Relaxed structures: ZrIrCo

In ZrIrCo, a fraction x of the Co atoms was replaced by Fe. Every composition used one cell of 12 atoms with 4 of these sites, and the atoms and the lattice relaxed.

Zr2Ir2FeCo (C2/m), spin-polarized, relaxed in r2SCAN (VASP):
{"group": "C2/m", "cell": {"a": 8.571, "b": 5.405, "c": 4.897, "beta": 123.72}, "sites": [["Co", "2d", 0, 0.5, 0.5], ["Fe", "2b", 0, 0.5, 0], ["Ir", "4e", 0.25, 0.25, 0], ["Zr", "4i", 0.1316, 0, 0.379]]}

Zr2Ir2FeCo (C2/m), spin-polarized, relaxed in PBEsol (GPAW):
{"group": "C2/m", "cell": {"a": 8.517, "b": 5.235, "c": 4.877, "beta": 123.91}, "sites": [["Co", "2d", 0, 0.5, 0.5], ["Fe", "2b", 0, 0.5, 0], ["Ir", "4e", 0.25, 0.25, 0], ["Zr", "4i", 0.1296, 0, 0.3785]]}

Zr4Ir4Fe3Co (P2/m), spin-polarized, relaxed in PBEsol (GPAW):
{"group": "P2/m", "cell": {"a": 4.872, "b": 5.262, "c": 7.078, "beta": 90.55}, "sites": [["Co", "1f", 0, 0.5, 0.5], ["Fe", "1a", 0, 0, 0], ["Fe", "1d", 0.5, 0, 0], ["Fe", "1h", 0.5, 0.5, 0.5], ["Ir", "4o", 0.2512, 0.2507, 0.2497], ["Zr", "2m", 0.2487, 0, 0.6287], ["Zr", "2n", 0.2478, 0.5, 0.8686]]}

ZrIrFe (Imma), spin-polarized, relaxed in r2SCAN (VASP):
{"group": "Imma", "cell": {"a": 4.914, "b": 5.421, "c": 7.166}, "sites": [["Fe", "4c", 0.25, 0.25, 0.25], ["Ir", "4a", 0, 0, 0], ["Zr", "4e", 0, 0.25, 0.6213]]}

ZrIrFe (Imma), spin-polarized, relaxed in PBEsol (GPAW):
{"group": "Imma", "cell": {"a": 4.868, "b": 5.294, "c": 7.09}, "sites": [["Fe", "4c", 0.25, 0.25, 0.25], ["Ir", "4a", 0, 0, 0], ["Zr", "4e", 0, 0.25, 0.6194]]}
